Relaxed structures: VCuAl

In VCuAl, every V atom was replaced by Ti, Nb or Mo. Each began in the structure of VCuAl, and the atoms and the lattice relaxed within its symmetry.

TiCuAl (P4/nmm), relaxed in PBEsol:
{"group": "P4/nmm", "origin": 2, "cell": {"a": 2.816, "c": 10.767}, "sites": [["Al", "2c", 0.25, 0.25, 0.2865], ["Cu", "2c", 0.25, 0.25, 0.5693], ["Ti", "2c", 0.25, 0.25, 0.903]]}

TiCuAl (P4/nmm), relaxed in r2SCAN+SOC:
{"group": "P4/nmm", "origin": 2, "cell": {"a": 2.843, "c": 10.719}, "sites": [["Al", "2c", 0.25, 0.25, 0.2885], ["Cu", "2c", 0.25, 0.25, 0.5687], ["Ti", "2c", 0.25, 0.25, 0.9017]]}

NbCuAl (P4/nmm), unstable to distortion according to a learned potential, relaxed in PBEsol:
{"group": "P4/nmm", "origin": 2, "cell": {"a": 3.274, "c": 8.444}, "sites": [["Al", "2c", 0.25, 0.25, 0.2745], ["Cu", "2c", 0.25, 0.25, 0.5806], ["Nb", "2c", 0.25, 0.25, 0.9205]]}

NbCuAl (P4/nmm), unstable to distortion according to a learned potential, relaxed in r2SCAN+SOC:
{"group": "P4/nmm", "origin": 2, "cell": {"a": 3.288, "c": 8.511}, "sites": [["Al", "2c", 0.25, 0.25, 0.2746], ["Cu", "2c", 0.25, 0.25, 0.5804], ["Nb", "2c", 0.25, 0.25, 0.92]]}

MoCuAl (P4/nmm), relaxed in PBEsol:
{"group": "P4/nmm", "origin": 2, "cell": {"a": 3.129, "c": 8.489}, "sites": [["Al", "2c", 0.25, 0.25, 0.2687], ["Cu", "2c", 0.25, 0.25, 0.5814], ["Mo", "2c", 0.25, 0.25, 0.9212]]}

MoCuAl (P4/nmm), relaxed in r2SCAN+SOC:
{"group": "P4/nmm", "origin": 2, "cell": {"a": 3.137, "c": 8.552}, "sites": [["Al", "2c", 0.25, 0.25, 0.2688], ["Cu", "2c", 0.25, 0.25, 0.5808], ["Mo", "2c", 0.25, 0.25, 0.9212]]}

TiCuAl (P4/nmm), held on the lattice of VCuAl, relaxed in r2SCAN:
{"group": "P4/nmm", "origin": 2, "cell": {"a": 3.065, "c": 8.442}, "sites": [["Al", "2c", 0.25, 0.25, 0.2815], ["Cu", "2c", 0.25, 0.25, 0.5782], ["Ti", "2c", 0.25, 0.25, 0.9097]]}

TiCuAl (P4/nmm), held on the lattice of VCuAl, relaxed in PBEsol:
{"group": "P4/nmm", "origin": 2, "cell": {"a": 3.056, "c": 8.397}, "sites": [["Al", "2c", 0.25, 0.25, 0.2799], ["Cu", "2c", 0.25, 0.25, 0.5784], ["Ti", "2c", 0.25, 0.25, 0.9113]]}

TiCuAl (P4/nmm), held on the lattice of VCuAl, relaxed in r2SCAN+SOC:
{"group": "P4/nmm", "origin": 2, "cell": {"a": 3.065, "c": 8.443}, "sites": [["Al", "2c", 0.25, 0.25, 0.2816], ["Cu", "2c", 0.25, 0.25, 0.5782], ["Ti", "2c", 0.25, 0.25, 0.9097]]}
